Relaxed structures: Ba3Sc2Cu2O5S2

Biaxial strain was applied to Ba3Sc2Cu2O5S2 in the (110) plane. Positive strain is tensile. Indices refer to the conventional cell of the ordered crystal (I4/mmm). The atoms and the rest of the lattice relaxed, so that the only stress is the imposed one.

Ba3Sc2Cu2O5S2 (I4/mmm), relaxed in PBEsol (VASP):
{"group": "I4/mmm", "cell": {"a": 4.11, "c": 26.79}, "sites": [["Ba", "2a", 0, 0, 0], ["Ba", "4e", 0, 0, 0.1472], ["Cu", "4d", 0, 0.5, 0.25], ["O", "2b", 0, 0, 0.5], ["O", "8g", 0, 0.5, 0.0843], ["S", "4e", 0, 0, 0.297], ["Sc", "4e", 0, 0, 0.4261]]}

Ba3Sc2Cu2O5S2 (I4/mmm), -1% biaxial strain in the (110) plane, relaxed in r2SCAN (VASP):
{"group": "Fmmm", "cell": {"a": 5.805, "b": 5.899, "c": 26.923}, "sites": [["Ba", "4a", 0, 0, 0], ["Ba", "8i", 0, 0, 0.1469], ["Cu", "8f", 0.25, 0.25, 0.25], ["O", "4b", 0, 0, 0.5], ["O", "16j", 0.25, 0.25, 0.0839], ["S", "8i", 0, 0, 0.297], ["Sc", "8i", 0, 0, 0.4263]]}

Ba3Sc2Cu2O5S2 (I4/mmm), -1% biaxial strain in the (110) plane, relaxed in PBEsol (VASP):
{"group": "Fmmm", "cell": {"a": 5.754, "b": 5.851, "c": 26.525}, "sites": [["Ba", "4a", 0, 0, 0], ["Ba", "8i", 0, 0, 0.1476], ["Cu", "8f", 0.25, 0.25, 0.25], ["O", "4b", 0, 0, 0.5], ["O", "16j", 0.25, 0.25, 0.0846], ["S", "8i", 0, 0, 0.2972], ["Sc", "8i", 0, 0, 0.4256]]}

Ba3Sc2Cu2O5S2 (I4/mmm), -0.5% biaxial strain in the (110) plane, relaxed in r2SCAN (VASP):
{"group": "Fmmm", "cell": {"a": 5.834, "b": 5.881, "c": 27.059}, "sites": [["Ba", "4a", 0, 0, 0], ["Ba", "8i", 0, 0, 0.1467], ["Cu", "8f", 0.25, 0.25, 0.25], ["O", "4b", 0, 0, 0.5], ["O", "16j", 0.25, 0.25, 0.0837], ["S", "8i", 0, 0, 0.297], ["Sc", "8i", 0, 0, 0.4265]]}

Ba3Sc2Cu2O5S2 (I4/mmm), -0.5% biaxial strain in the (110) plane, relaxed in PBEsol (VASP):
{"group": "Fmmm", "cell": {"a": 5.783, "b": 5.831, "c": 26.659}, "sites": [["Ba", "4a", 0, 0, 0], ["Ba", "8i", 0, 0, 0.1474], ["Cu", "8f", 0.25, 0.25, 0.25], ["O", "4b", 0, 0, 0.5], ["O", "16j", 0.25, 0.25, 0.0845], ["S", "8i", 0, 0, 0.2971], ["Sc", "8i", 0, 0, 0.4258]]}

Ba3Sc2Cu2O5S2 (I4/mmm), +0.5% biaxial strain in the (110) plane, relaxed in r2SCAN (VASP):
{"group": "Fmmm", "cell": {"a": 5.845, "b": 5.893, "c": 27.331}, "sites": [["Ba", "4a", 0, 0, 0], ["Ba", "8i", 0, 0, 0.1462], ["Cu", "8f", 0.25, 0.25, 0.25], ["O", "4b", 0, 0, 0.5], ["O", "16j", 0.25, 0.25, 0.0834], ["S", "8i", 0, 0, 0.2968], ["Sc", "8i", 0, 0, 0.4271]]}

Ba3Sc2Cu2O5S2 (I4/mmm), +0.5% biaxial strain in the (110) plane, relaxed in PBEsol (VASP):
{"group": "Fmmm", "cell": {"a": 5.793, "b": 5.841, "c": 26.927}, "sites": [["Ba", "4a", 0, 0, 0], ["Ba", "8i", 0, 0, 0.147], ["Cu", "8f", 0.25, 0.25, 0.25], ["O", "4b", 0, 0, 0.5], ["O", "16j", 0.25, 0.25, 0.0842], ["S", "8i", 0, 0, 0.2969], ["Sc", "8i", 0, 0, 0.4264]]}

Ba3Sc2Cu2O5S2 (I4/mmm), +1% biaxial strain in the (110) plane, relaxed in r2SCAN (VASP):
{"group": "Fmmm", "cell": {"a": 5.827, "b": 5.922, "c": 27.467}, "sites": [["Ba", "4a", 0, 0, 0], ["Ba", "8i", 0, 0, 0.146], ["Cu", "8f", 0.25, 0.25, 0.25], ["O", "4b", 0, 0, 0.5], ["O", "16j", 0.25, 0.25, 0.0832], ["S", "8i", 0, 0, 0.2967], ["Sc", "8i", 0, 0, 0.4274]]}

Ba3Sc2Cu2O5S2 (I4/mmm), +1% biaxial strain in the (110) plane, relaxed in PBEsol (VASP):
{"group": "Fmmm", "cell": {"a": 5.775, "b": 5.87, "c": 27.061}, "sites": [["Ba", "4b", 0, 0, 0.5], ["Ba", "8i", 0, 0, 0.3532], ["Cu", "8f", 0.25, 0.25, 0.25], ["O", "4a", 0, 0, 0], ["O", "16j", 0.25, 0.25, 0.084], ["S", "8i", 0, 0, 0.2033], ["Sc", "8i", 0, 0, 0.0734]]}

Ba3Sc2Cu2O5S2 (I4/mmm), +1% biaxial strain in the (110) plane, other dimensions held, relaxed in r2SCAN (VASP):
{"group": "Fmmm", "cell": {"a": 5.863, "b": 5.922, "c": 27.467}, "sites": [["Ba", "4a", 0, 0, 0], ["Ba", "8i", 0, 0, 0.1459], ["Cu", "8f", 0.25, 0.25, 0.25], ["O", "4b", 0, 0, 0.5], ["O", "16j", 0.25, 0.25, 0.0831], ["S", "8i", 0, 0, 0.2967], ["Sc", "8i", 0, 0, 0.4274]]}

Ba3Sc2Cu2O5S2 (I4/mmm), +1% biaxial strain in the (110) plane, other dimensions held, relaxed in PBEsol (VASP):
{"group": "Fmmm", "cell": {"a": 5.812, "b": 5.87, "c": 27.061}, "sites": [["Ba", "4a", 0, 0, 0], ["Ba", "8i", 0, 0, 0.1466], ["Cu", "8f", 0.25, 0.25, 0.25], ["O", "4b", 0, 0, 0.5], ["O", "16j", 0.25, 0.25, 0.0839], ["S", "8i", 0, 0, 0.2967], ["Sc", "8i", 0, 0, 0.4266]]}
